Computed properties of Ca4SiGeO8 (Cmmm)

This crystal was built from Ca2SiO4 (I4/mmm) by replacing 50% of the Si by Ge in an ordered pattern.

How was it computed?
The geometry is from HSE06 (VASP, 520 eV cutoff) under symmetry constraints. Single-point runs followed with revTPSS (VASP). Values from r2SCAN (VASP) and the machine-learned potential SevenNet-l3i5 follow a separate relaxation.

Computing times, on virtual CPUs of a shared Intel Xeon server
Method | k-points | One run
HSE06 (VASP) | 3×3×3 | 14 min on 16 CPUs
r2SCAN (VASP) | 6×5×6 | 4.8 min on 2 CPUs
revTPSS (VASP) | 6×5×6 | 6.1 min on 2 CPUs
HLE17 (VASP) | 6×5×6 | 4.7 min on 4 CPUs
PBE0 (VASP) | 3×3×3 | 4.3 min on 16 CPUs
HSE06+BSE (VASP) | 5×4×5 | 22 min on 16 CPUs
SevenNet-l3i5 | n/a | 1.9 s on 1 CPU
One run is the wall time to compute the 14-atom cell from scratch, at fixed geometry with those k-points, plus any analysis of its bands, orbitals and charges, which differs between methods. Semilocal runs correct the energies, forces and stresses of HSE06 (VASP) for a coarse k-mesh, and a single run's time leaves them out. The time of a method with +BSE in its name includes its semilocal bands and screening, but not the run whose gap it borrows.

The HSE06 k-mesh is coarse, which can put its gap about 0.05 eV off.

Where are the atoms?
{"space_group": "Cmmm (No. 65)", "abc_angstrom": [5.16, 11.69, 5.159], "angles": [90, 90, 90], "sites": [["O", "8o", 0.2567, 0, 0.2568], ["O", "4i", 0, 0.1604, 0], ["O", "4j", 0, 0.3447, 0.5], ["Ge", "2a", 0, 0, 0], ["Si", "2c", 0, 0.5, 0.5], ["Ca", "4i", 0, 0.3553, 0], ["Ca", "4j", 0, 0.1471, 0.5]]}

Si has 6 O at 1.78 to 1.82 Å; Ge has 6 O at 1.87 to 1.88 Å.

What is known of its stability?
At 0 K, SevenNet-l3i5 finds it unstable, with imaginary vibration at the zone centre (down to 81i cm⁻¹).

What does the calculation predict?
Property | Method and value
Band gap (eV) | HSE06 gives 5.89, r2SCAN gives 4.75, revTPSS gives 4.24
Formation energy (eV/atom) | HSE06 gives −2.798, r2SCAN gives −2.973, SevenNet-l3i5 gives −2.663
Volume per atom (Å³) | HSE06 gives 11.11, r2SCAN gives 11.15, SevenNet-l3i5 gives 11.50
Harmonic-mean electron mass (m_e) | r2SCAN gives 0.479

In HSE06 the gap is nearly direct in this ordered cell; the conduction edge is mainly Ge s and O s. Excitons were added by the Bethe-Salpeter equation (HSE06+BSE, in VASP), on PBEsol bands moved rigidly to the gap of HSE06. The equation's k-mesh and limited bands can put its refractive index 5% off, or 10% near the absorption edge. HSE06's gap is often 1 to 3 eV too narrow in a wide-gap crystal, and about 1 eV in a thin film, which puts the excitons too low by as much, and an index up to 15% too high. In HSE06+BSE, the mean refractive index at 589 nm is 1.97.